Relaxed structures: InGaSb2

In InGaSb2, every Ga atom was replaced by B, Al or Au. Each began in the structure of InGaSb2, and the atoms and the lattice relaxed within its symmetry.

InGaSb2 (Cm), relaxed in PBE (GPAW):
{"group": "Cm", "cell": {"a": 6.415, "b": 5.809, "c": 6.377, "beta": 118.65}, "sites": [["Ga", "2a", 0.0072, 0.5, 0.9127], ["In", "2a", 0.4865, 0, 0.3686], ["Sb", "2a", 0.0339, 0, 0.5135], ["Sb", "2a", 0.4725, 0.5, 0.9552]]}

InAlSb2 (Cm), relaxed in PBE (GPAW):
{"group": "Cm", "cell": {"a": 6.423, "b": 5.737, "c": 6.387, "beta": 118.68}, "sites": [["Al", "2a", 0.0053, 0.5, 0.906], ["In", "2a", 0.4881, 0, 0.3615], ["Sb", "2a", 0.0384, 0, 0.5197], ["Sb", "2a", 0.4682, 0.5, 0.9628]]}

InAlSb2 (Cm), held on the lattice of InGaSb2, relaxed in PBE (GPAW):
{"group": "Cm", "cell": {"a": 6.415, "b": 5.808, "c": 6.377, "beta": 118.64}, "sites": [["Al", "2a", 0.005, 0.5, 0.9093], ["In", "2a", 0.4884, 0, 0.3653], ["Sb", "2a", 0.0394, 0, 0.5159], ["Sb", "2a", 0.4671, 0.5, 0.9594]]}
